Relaxed structures: GaAl4BP6

In GaAl4BP6, a fraction x of the Al atoms was replaced by In. Every composition used one cell of 12 atoms with 4 of these sites, and the atoms and the lattice relaxed.

GaAl4BP6 (Cm), relaxed in HSE06 (VASP):
{"group": "Cm", "cell": {"a": 19.605, "b": 3.729, "c": 6.177, "beta": 90.08}, "sites": [["Al", "2a", 0.0507, 0.5, 0.4999], ["Al", "2a", 0.1102, 0, 0.0047], ["Al", "2a", 0.2825, 0.5, 0.0003], ["Al", "2a", 0.4393, 0, 0.9945], ["B", "2a", 0.3869, 0.5, 0.4991], ["Ga", "2a", 0.2291, 0, 0.5056], ["P", "2a", 0.0524, 0.5, 0.88], ["P", "2a", 0.1133, 0, 0.3824], ["P", "2a", 0.2224, 0, 0.8844], ["P", "2a", 0.292, 0.5, 0.3845], ["P", "2a", 0.3887, 0.5, 0.8272], ["P", "2a", 0.4323, 0, 0.3873]]}

GaAl3InBP6 (Cm), relaxed in HSE06 (VASP):
{"group": "Cm", "cell": {"a": 19.911, "b": 3.779, "c": 6.254, "beta": 90.2}, "sites": [["Al", "2a", 0.064, 0.5, 0.0065], ["Al", "2a", 0.2148, 0, 0.0008], ["Al", "2a", 0.4505, 0, 0.5], ["B", "2a", 0.1136, 0, 0.5021], ["Ga", "2a", 0.2688, 0.5, 0.4947], ["In", "2a", 0.389, 0.5, 0.9926], ["P", "2a", 0.0684, 0.5, 0.6157], ["P", "2a", 0.1113, 0, 0.176], ["P", "2a", 0.2075, 0, 0.6182], ["P", "2a", 0.2711, 0.5, 0.1197], ["P", "2a", 0.386, 0.5, 0.5951], ["P", "2a", 0.455, 0, 0.1287]]}

GaAl3InBP6 (Cm), relaxed in PBEsol (VASP):
{"group": "Cm", "cell": {"a": 19.862, "b": 3.772, "c": 6.25, "beta": 90.19}, "sites": [["Al", "2a", 0.0645, 0.5, 0.0048], ["Al", "2a", 0.2147, 0, 0.0006], ["Al", "2a", 0.4505, 0, 0.5009], ["B", "2a", 0.1135, 0, 0.5021], ["Ga", "2a", 0.2685, 0.5, 0.4949], ["In", "2a", 0.389, 0.5, 0.9921], ["P", "2a", 0.0689, 0.5, 0.6148], ["P", "2a", 0.1111, 0, 0.1776], ["P", "2a", 0.2073, 0, 0.618], ["P", "2a", 0.2713, 0.5, 0.1208], ["P", "2a", 0.3853, 0.5, 0.5947], ["P", "2a", 0.4553, 0, 0.1285]]}

GaAl3InBP6 (Cm), relaxed in r2SCAN (VASP):
{"group": "Cm", "cell": {"a": 19.905, "b": 3.787, "c": 6.264, "beta": 90.23}, "sites": [["Al", "2a", 0.0638, 0.5, 0.0066], ["Al", "2a", 0.215, 0, 0.0007], ["Al", "2a", 0.4503, 0, 0.4997], ["B", "2a", 0.114, 0, 0.5014], ["Ga", "2a", 0.269, 0.5, 0.4947], ["In", "2a", 0.3888, 0.5, 0.9925], ["P", "2a", 0.0681, 0.5, 0.6167], ["P", "2a", 0.1113, 0, 0.1748], ["P", "2a", 0.2079, 0, 0.6184], ["P", "2a", 0.2709, 0.5, 0.1205], ["P", "2a", 0.386, 0.5, 0.5951], ["P", "2a", 0.4549, 0, 0.129]]}

GaAl2In2BP6 (Cm), relaxed in PBEsol (VASP):
{"group": "Cm", "cell": {"a": 20.112, "b": 3.803, "c": 6.319, "beta": 90.05}, "sites": [["Al", "2a", 0.0611, 0.5, 0.0089], ["Al", "2a", 0.3909, 0.5, 0.9941], ["B", "2a", 0.1141, 0, 0.5018], ["Ga", "2a", 0.2691, 0.5, 0.4923], ["In", "2a", 0.217, 0, 0.9953], ["In", "2a", 0.4499, 0, 0.5004], ["P", "2a", 0.0731, 0.5, 0.6207], ["P", "2a", 0.1061, 0, 0.1823], ["P", "2a", 0.2076, 0, 0.5975], ["P", "2a", 0.2836, 0.5, 0.1286], ["P", "2a", 0.3787, 0.5, 0.6277], ["P", "2a", 0.4488, 0, 0.1003]]}

GaAl2In2BP6 (Cm), relaxed in r2SCAN (VASP):
{"group": "Cm", "cell": {"a": 20.17, "b": 3.821, "c": 6.339, "beta": 90.12}, "sites": [["Al", "2a", 0.0604, 0.5, 0.0104], ["Al", "2a", 0.3907, 0.5, 0.9942], ["B", "2a", 0.1146, 0, 0.5009], ["Ga", "2a", 0.2695, 0.5, 0.4919], ["In", "2a", 0.2174, 0, 0.9951], ["In", "2a", 0.4495, 0, 0.5002], ["P", "2a", 0.0725, 0.5, 0.6227], ["P", "2a", 0.1061, 0, 0.18], ["P", "2a", 0.2081, 0, 0.5968], ["P", "2a", 0.2839, 0.5, 0.1286], ["P", "2a", 0.3789, 0.5, 0.6291], ["P", "2a", 0.4483, 0, 0.1]]}

GaAlIn3BP6 (Cm), relaxed in PBEsol (VASP):
{"group": "Cm", "cell": {"a": 20.29, "b": 3.852, "c": 6.427, "beta": 90.01}, "sites": [["Al", "2a", 0.3882, 0.5, 0.0054], ["B", "2a", 0.1164, 0, 0.5007], ["Ga", "2a", 0.2696, 0.5, 0.5052], ["In", "2a", 0.0605, 0.5, 0.9995], ["In", "2a", 0.2195, 0, 0.0036], ["In", "2a", 0.4483, 0, 0.5005], ["P", "2a", 0.073, 0.5, 0.3981], ["P", "2a", 0.112, 0, 0.8104], ["P", "2a", 0.2086, 0, 0.3981], ["P", "2a", 0.2829, 0.5, 0.8663], ["P", "2a", 0.3789, 0.5, 0.3687], ["P", "2a", 0.442, 0, 0.8935]]}

GaAlIn3BP6 (Cm), relaxed in r2SCAN (VASP):
{"group": "Cm", "cell": {"a": 20.362, "b": 3.873, "c": 6.451, "beta": 90.06}, "sites": [["Al", "2a", 0.3878, 0.5, 0.9951], ["B", "2a", 0.1171, 0, 0.4979], ["Ga", "2a", 0.2701, 0.5, 0.4944], ["In", "2a", 0.0599, 0.5, 0.0018], ["In", "2a", 0.2198, 0, 0.9964], ["In", "2a", 0.4479, 0, 0.4992], ["P", "2a", 0.0726, 0.5, 0.6031], ["P", "2a", 0.1121, 0, 0.1882], ["P", "2a", 0.2093, 0, 0.6014], ["P", "2a", 0.283, 0.5, 0.1334], ["P", "2a", 0.3792, 0.5, 0.6329], ["P", "2a", 0.4413, 0, 0.1061]]}

GaIn4BP6 (Cm), unstable to distortion according to a learned potential, relaxed in HSE06 (VASP):
{"group": "Cm", "cell": {"a": 20.661, "b": 3.925, "c": 6.512, "beta": 90.09}, "sites": [["B", "2a", 0.1175, 0, 0.4998], ["Ga", "2a", 0.2678, 0.5, 0.4938], ["In", "2a", 0.0635, 0.5, 0.0035], ["In", "2a", 0.2168, 0, 0.9975], ["In", "2a", 0.3875, 0.5, 0.9926], ["In", "2a", 0.4495, 0, 0.5008], ["P", "2a", 0.0736, 0.5, 0.6061], ["P", "2a", 0.1117, 0, 0.1922], ["P", "2a", 0.2084, 0, 0.6042], ["P", "2a", 0.2762, 0.5, 0.1349], ["P", "2a", 0.3789, 0.5, 0.6098], ["P", "2a", 0.4486, 0, 0.1148]]}

GaIn4BP6 (Cm), unstable to distortion according to a learned potential, relaxed in PBEsol (VASP):
{"group": "Cm", "cell": {"a": 20.566, "b": 3.913, "c": 6.499, "beta": 90.03}, "sites": [["B", "2a", 0.1172, 0, 0.5005], ["Ga", "2a", 0.2675, 0.5, 0.4948], ["In", "2a", 0.0641, 0.5, 0.0014], ["In", "2a", 0.2165, 0, 0.9975], ["In", "2a", 0.3875, 0.5, 0.9919], ["In", "2a", 0.4499, 0, 0.5009], ["P", "2a", 0.0741, 0.5, 0.6049], ["P", "2a", 0.1112, 0, 0.1939], ["P", "2a", 0.2082, 0, 0.6046], ["P", "2a", 0.2762, 0.5, 0.1362], ["P", "2a", 0.3786, 0.5, 0.609], ["P", "2a", 0.449, 0, 0.1146]]}

GaIn4BP6 (Cm), unstable to distortion according to a learned potential, relaxed in r2SCAN (VASP):
{"group": "Cm", "cell": {"a": 20.661, "b": 3.938, "c": 6.528, "beta": 90.1}, "sites": [["B", "2a", 0.1179, 0, 0.4988], ["Ga", "2a", 0.2679, 0.5, 0.494], ["In", "2a", 0.0635, 0.5, 0.0032], ["In", "2a", 0.2169, 0, 0.9974], ["In", "2a", 0.3873, 0.5, 0.9925], ["In", "2a", 0.4494, 0, 0.5007], ["P", "2a", 0.0736, 0.5, 0.6065], ["P", "2a", 0.1115, 0, 0.1923], ["P", "2a", 0.2088, 0, 0.604], ["P", "2a", 0.2761, 0.5, 0.136], ["P", "2a", 0.3787, 0.5, 0.6098], ["P", "2a", 0.4484, 0, 0.1148]]}
